Cubic Y4NO3 from first principles

This crystal was built from Sc4NO3 (Pm-3m) by replacing Sc by Y.

Our DFT code relaxed the cell in r2SCAN, with our DFT code's soft PAW datasets, plane waves to 500 eV, Gaussian smearing of 0.1 eV. A copy was also relaxed with the hybrid HSE06 (our DFT code) and PBEsol (our DFT code).

Computing times, on virtual CPUs of a shared AMD EPYC server
Method | k-points | One run
r2SCAN (our DFT code) | 9×9×9 | 34 s on 1 CPU
PBEsol (our DFT code) | 9×9×9 | 14 s on 1 CPU
OFR2 (VASP) | 9×9×9 | not given
TPSS (VASP) | 9×9×9 | not given
HSE06 (our DFT code) | 7×7×7 | 44 s on 4 CPUs
HSE12s+SOC (our DFT code) | 7×7×7 | 80 s on 16 CPUs
One run is the wall time to compute the 8-atom cell from scratch, at fixed geometry with those k-points, plus any analysis of its bands, orbitals and charges, which differs between methods.

The resistivity is only the part that phonons cause in a perfect, ordered crystal, by the Boltzmann equation with harmonic phonons and no thermal expansion. In tests, half of 74 compounds measured 1.1 to 2 times r2SCAN's value, or 1.2 to 2.1 times PBEsol's, in part from their defects. A quarter measured more, carbides often several times as much, and a few about a third less than was computed. Oxides are less sure: in IrO₂, both functionals give only about a quarter of a clean crystal's value. HSE06 tends to make a metal's bands too wide and its moments too large, so a GGA is often nearer to measurement. The density of states is a broadened average over interpolated bands, and can be 20% or more from the value at the Fermi level itself.

The crystal is cubic (Pm-3m). Its primitive cell in POSCAR format:
Y4NO3
1.0
4.8168 0 0
0 4.8168 0
0 0 4.8168
N O Y
1 3 4
Direct
0.5 0.5 0.5
0.5 0 0
0 0.5 0
0 0 0.5
0 0 0
0 0.5 0.5
0.5 0 0.5
0.5 0.5 0

Property | r2SCAN | HSE06 | PBEsol
Formation energy (eV/atom) | −2.811 | −2.647 | −2.728
Volume per atom (Å³) | 13.97 | 13.82 | 13.63
Resistivity from phonons at 300 K (mean over directions), in μΩ cm | 23.8 | n/a | 16.0
Bulk modulus (GPa) | n/a | 168 | 169
Density of states at E_F (states/eV per atom) | 0.28 | 0.23 | 0.27

It has no band gap in r2SCAN, and the states at the Fermi level are mainly Y d. It has none in HSE06 or HSE12s+SOC either.

At 0 K, r2SCAN finds no imaginary vibration in a supercell of 216 atoms, though the machine-learned potential SevenNet-0 finds it unstable, with imaginary vibration in a supercell of 64 atoms (down to 355i cm⁻¹).